Relaxed structures: Al6AsP5

A uniaxial stress strained Al6AsP5 along [001]. Positive strain is tensile. Indices refer to the conventional cell of the ordered crystal (Cm). On the cubic axes of the simpler crystal in which P and As aren't told apart, [001] is of the type <211>. The atoms and the rest of the lattice relaxed, so that the only stress is the imposed one.

Al6AsP5 (Cm), -2% uniaxial strain along [001], relaxed in r2SCAN (VASP):
{"group": "Cm", "cell": {"a": 6.727, "b": 11.76, "c": 6.607, "beta": 108.55}, "sites": [["Al", "2a", 0.1636, 0, 0.4905], ["Al", "2a", 0.1739, 0.5, 0.0015], ["Al", "4b", 0.1633, 0.171, 0.0009], ["Al", "4b", 0.1659, 0.3335, 0.4992], ["As", "2a", 0.2923, 0, 0.8766], ["P", "2a", 0.2921, 0.5, 0.3767], ["P", "4b", 0.2924, 0.3338, 0.8758], ["P", "4b", 0.2925, 0.1678, 0.3764]]}

Al6AsP5 (Cm), -2% uniaxial strain along [001], relaxed in PBEsol (VASP):
{"group": "Cm", "cell": {"a": 6.728, "b": 11.763, "c": 6.607, "beta": 108.54}, "sites": [["Al", "2a", 0.1634, 0, 0.4901], ["Al", "2a", 0.1742, 0.5, 0.0017], ["Al", "4b", 0.1631, 0.1712, 0.001], ["Al", "4b", 0.1658, 0.3335, 0.499], ["As", "2a", 0.2923, 0, 0.8768], ["P", "2a", 0.2922, 0.5, 0.377], ["P", "4b", 0.2924, 0.3338, 0.8757], ["P", "4b", 0.2926, 0.1679, 0.3766]]}

Al6AsP5 (Cm), -1% uniaxial strain along [001], relaxed in r2SCAN (VASP):
{"group": "Cm", "cell": {"a": 6.735, "b": 11.718, "c": 6.674, "beta": 109.02}, "sites": [["Al", "2a", 0.1639, 0, 0.4912], ["Al", "2a", 0.1742, 0.5, 0.0021], ["Al", "4b", 0.1636, 0.171, 0.0016], ["Al", "4b", 0.1663, 0.3335, 0.4998], ["As", "2a", 0.2919, 0, 0.8759], ["P", "2a", 0.2918, 0.5, 0.376], ["P", "4b", 0.2921, 0.3337, 0.8752], ["P", "4b", 0.2922, 0.1678, 0.3758]]}

Al6AsP5 (Cm), -1% uniaxial strain along [001], relaxed in PBEsol (VASP):
{"group": "Cm", "cell": {"a": 6.735, "b": 11.719, "c": 6.674, "beta": 109.01}, "sites": [["Al", "2a", 0.1638, 0, 0.4908], ["Al", "2a", 0.1746, 0.5, 0.0024], ["Al", "4b", 0.1634, 0.1712, 0.0017], ["Al", "4b", 0.1662, 0.3335, 0.4998], ["As", "2a", 0.2919, 0, 0.876], ["P", "2a", 0.2918, 0.5, 0.3762], ["P", "4b", 0.2921, 0.3338, 0.875], ["P", "4b", 0.2923, 0.1679, 0.3759]]}

Al6AsP5 (Cm), +1% uniaxial strain along [001], relaxed in r2SCAN (VASP):
{"group": "Cm", "cell": {"a": 6.748, "b": 11.643, "c": 6.809, "beta": 109.88}, "sites": [["Al", "2a", 0.1586, 0.5, 0.9967], ["Al", "2a", 0.1687, 0, 0.5075], ["Al", "4b", 0.1662, 0.3335, 0.4989], ["Al", "4b", 0.1691, 0.171, 0.9972], ["As", "2a", 0.0423, 0, 0.1255], ["P", "2a", 0.0422, 0.5, 0.6254], ["P", "4b", 0.0417, 0.1678, 0.6254], ["P", "4b", 0.0421, 0.3337, 0.1259]]}

Al6AsP5 (Cm), +1% uniaxial strain along [001], relaxed in PBEsol (VASP):
{"group": "Cm", "cell": {"a": 6.747, "b": 11.639, "c": 6.809, "beta": 109.9}, "sites": [["Al", "2a", 0.1581, 0.5, 0.9964], ["Al", "2a", 0.1688, 0, 0.5079], ["Al", "4b", 0.1662, 0.3335, 0.4989], ["Al", "4b", 0.1692, 0.1712, 0.997], ["As", "2a", 0.0424, 0, 0.1255], ["P", "2a", 0.0423, 0.5, 0.6253], ["P", "4b", 0.0417, 0.1679, 0.6254], ["P", "4b", 0.0421, 0.3338, 0.1261]]}

Al6AsP5 (Cm), +2% uniaxial strain along [001], relaxed in r2SCAN (VASP):
{"group": "Cm", "cell": {"a": 6.754, "b": 11.608, "c": 6.876, "beta": 110.29}, "sites": [["Al", "2a", 0.1582, 0.5, 0.9962], ["Al", "2a", 0.1684, 0, 0.507], ["Al", "4b", 0.1658, 0.3335, 0.4984], ["Al", "4b", 0.1687, 0.171, 0.9967], ["As", "2a", 0.0428, 0, 0.1262], ["P", "2a", 0.0426, 0.5, 0.626], ["P", "4b", 0.0421, 0.1679, 0.626], ["P", "4b", 0.0424, 0.3337, 0.1264]]}

Al6AsP5 (Cm), +2% uniaxial strain along [001], relaxed in PBEsol (VASP):
{"group": "Cm", "cell": {"a": 6.752, "b": 11.602, "c": 6.877, "beta": 110.32}, "sites": [["Al", "2a", 0.1578, 0.5, 0.9958], ["Al", "2a", 0.1684, 0, 0.5073], ["Al", "4b", 0.1657, 0.3336, 0.4983], ["Al", "4b", 0.1688, 0.1712, 0.9964], ["As", "2a", 0.0429, 0, 0.1262], ["P", "2a", 0.0427, 0.5, 0.626], ["P", "4b", 0.042, 0.1679, 0.626], ["P", "4b", 0.0426, 0.3338, 0.1267]]}

Al6AsP5 (Cm), +2% uniaxial strain along [001], other dimensions held, relaxed in r2SCAN (VASP):
{"group": "Cm", "cell": {"a": 6.756, "b": 11.678, "c": 6.876, "beta": 109.8}, "sites": [["Al", "2a", 0.1583, 0.5, 0.9962], ["Al", "2a", 0.1684, 0, 0.507], ["Al", "4b", 0.1659, 0.3335, 0.4984], ["Al", "4b", 0.1688, 0.171, 0.9967], ["As", "2a", 0.0427, 0, 0.1261], ["P", "2a", 0.0425, 0.5, 0.6259], ["P", "4b", 0.0421, 0.1678, 0.6259], ["P", "4b", 0.0423, 0.3337, 0.1263]]}

Al6AsP5 (Cm), +2% uniaxial strain along [001], other dimensions held, relaxed in PBEsol (VASP):
{"group": "Cm", "cell": {"a": 6.757, "b": 11.675, "c": 6.877, "beta": 109.83}, "sites": [["Al", "2a", 0.1578, 0.5, 0.9959], ["Al", "2a", 0.1685, 0, 0.5073], ["Al", "4b", 0.1658, 0.3335, 0.4984], ["Al", "4b", 0.1688, 0.1712, 0.9965], ["As", "2a", 0.0428, 0, 0.1261], ["P", "2a", 0.0427, 0.5, 0.6259], ["P", "4b", 0.042, 0.1679, 0.626], ["P", "4b", 0.0424, 0.3338, 0.1265]]}
